Tetragonal CuFeS2 from first principles

CuFeS2 was derived from CuFeSe2 (P4/nmm; itself made from FeSe by substitution) by replacing Se by S.

The geometry is from r2SCAN+rVV10 (VASP, 500 eV cutoff) under symmetry constraints. Single-point runs followed with revTPSS (VASP). Values from rev-vdW-DF2 (VASP) follow a separate relaxation.

Computing times, on virtual CPUs of a shared Intel Xeon server
Method | k-points | One run
r2SCAN+rVV10 (VASP) | 10×10×3 | 4.9 min on 8 CPUs
rev-vdW-DF2 (VASP) | 10×10×3 | 1.7 min on 4 CPUs
revTPSS (VASP) | 10×10×3 | 6.4 min on 2 CPUs
One run is the wall time to compute the 8-atom cell from scratch, at fixed geometry with those k-points, plus any analysis of its bands, orbitals and charges, which differs between methods.

The properties listed below are for a state with no moment on Fe. The formation energy's elemental references include the S8 molecule. The density of states is a broadened average over interpolated bands, and can be 20% or more from the value at the Fermi level itself.

Tetragonal, P4/nmm (No. 129, origin choice 1), with a = 3.582 Å, c = 10.265 Å
Fe 2b (0, 0, 1/2)
Cu 2a (0, 0, 0)
S 2c (1/2, 0, 0.1392), 2c (0, 1/2, 0.3834)

Property | Method and value
Formation energy (eV/atom) | r2SCAN+rVV10 gives −0.256, rev-vdW-DF2 gives −0.369
Volume per atom (Å³) | r2SCAN+rVV10 gives 16.47, rev-vdW-DF2 gives 16.57
Density of states at E_F (states/eV per atom) | r2SCAN+rVV10 gives 0.71, rev-vdW-DF2 gives 0.79, revTPSS gives 0.77

It has no band gap in r2SCAN+rVV10, and the states at the Fermi level are mainly Fe d, Cu d and S p. LDA in the program GPAW has no result, as it didn't converge within the allowed steps.

A sample of this composition has been made, with a cell that fits I-42d (Knight et al., 2011).